Relaxed structures: CaFBr

One point defect at a time was put into CaFBr: Br vacancy; O interstitial. The perfect cell has 24 atoms. Its lattice was held, and the atoms relaxed.

CaFBr (P4/nmm), relaxed in PBEsol (Quantum ESPRESSO):
{"group": "P4/nmm", "origin": 2, "cell": {"a": 3.828, "c": 8.155}, "sites": [["Br", "2c", 0.25, 0.25, 0.6705], ["Ca", "2c", 0.25, 0.25, 0.1612], ["F", "2a", 0.25, 0.75, 0]]}

A neutral Br vacancy in CaFBr (P4/nmm), 24-atom cell, spin-polarized, relaxed in PBEsol (Quantum ESPRESSO):
{"group": "I4mm", "cell": {"a": 7.657, "c": 16.311}, "sites": [["Br", "2a", 0, 0, 0.8356], ["Br", "4b", 0, 0.5, 0.3354], ["Br", "8c", 0.2492, 0.2492, 0.1652], ["Ca", "2a", 0, 0, 0.0801], ["Ca", "2a", 0, 0, 0.58], ["Ca", "4b", 0, 0.5, 0.0807], ["Ca", "8c", 0.25, 0.25, 0.4195], ["F", "8d", 0, 0.2499, 0.4997], ["F", "8d", 0, 0.2505, 0.0002]]}

A neutral O interstitial in CaFBr (P4/nmm), 24-atom cell, relaxed in PBEsol (Quantum ESPRESSO):
25
Lattice="0 7.6569 0 -7.6569 0 0 3.8284 3.8284 8.1555" pbc="T T T"
F -3.813 0.019 0.028
F -1.895 1.932 0.021
F -3.813 3.845 0.028
F -5.733 5.76 0.049
F 0.021 0.058 0.105
F 0.021 3.806 0.105
Ca -1.932 3.889 1.294
Ca -1.932 7.632 1.294
Ca -5.696 3.79 1.39
Ca -5.696 7.731 1.39
O -6.377 1.932 2.541
Br -3.804 5.76 2.725
Br 0 5.76 2.728
Br -3.539 1.932 2.812
Br -0.491 1.932 2.997
Br 1.931 3.829 5.509
Br -1.931 3.856 5.54
Br -1.931 7.664 5.54
Br 1.931 7.691 5.509
Ca 0.034 5.76 6.838
Ca -3.802 5.76 6.887
Ca -3.789 9.589 6.92
Ca -0.02 9.589 6.881
F -1.843 5.76 8.107
F 1.929 9.589 8.152
